MgCo2Zn3SnSi (P3m1)

MgCo2Zn3SnSi was derived from MgRh2Zn3Si2 (P3m1) by replacing Rh by Co, then making a 1 + 1 superlattice of Si and Sn (0001) planes.

Method
VASP relaxed the cell in r2SCAN, with PBE PAW potentials (Mg, Si, Co, Zn, Sn_d), a 450 eV cutoff, Gaussian smearing of 0.1 eV. A copy was also relaxed with PBEsol (GPAW) and the machine-learned potential MACE-MPA-0.

Computing times, on virtual CPUs of a shared Intel Xeon server
Method | k-points | One run
r2SCAN (VASP) | 11×11×5 | not given
r2SCAN (GPAW) | 11×11×5 | 3.2 min on 8 CPUs
PBEsol (GPAW) | 11×11×5 | 1.7 min on 6 CPUs
TM (VASP) | 11×11×5 | not given
SCAN (VASP) | 11×11×5 | not given
MACE-MPA-0 | n/a | under 1 s on 1 CPU
One run is the wall time to compute the 8-atom cell from scratch, at fixed geometry with those k-points, plus any analysis of its bands, orbitals and charges, which differs between methods.

The properties listed below are for a state with no moment on Co. The density of states is a broadened average over interpolated bands, and can be 20% or more from the value at the Fermi level itself.

Structure
data_MgCo2Zn3SnSi
_symmetry_space_group_name_H-M 'P3m1'
_symmetry_Int_Tables_number 156
_cell_length_a 4.104
_cell_length_b 4.104
_cell_length_c 8.128
_cell_angle_alpha 90
_cell_angle_beta 90
_cell_angle_gamma 120
loop_
_atom_site_label
_atom_site_fract_x
_atom_site_fract_y
_atom_site_fract_z
Mg1 0 0 0.9948
Sn1 0.3333 0.6667 0.3182
Si1 0.3333 0.6667 0.8141
Zn1 0 0 0.6498
Zn2 0.6667 0.3333 0.1461
Zn3 0.6667 0.3333 0.5142
Co1 0 0 0.3351
Co2 0.6667 0.3333 0.823

Properties
Method | Formation energy (eV/atom) | Volume per atom (Å³) | Bulk modulus (GPa) | Density of states within 0.4 eV of E_F (states/eV per atom)
r2SCAN | −0.030 | 14.82 | n/a | 0.39
PBEsol | −0.128 | 14.67 | n/a | 0.42
MACE-MPA-0 | −0.095 | 15.09 | 118 | n/a

It has no band gap in r2SCAN, and the states at the Fermi level are mainly Co d.

Stability
At 0 K, MACE-MPA-0 finds no imaginary vibration in a supercell of 32 atoms.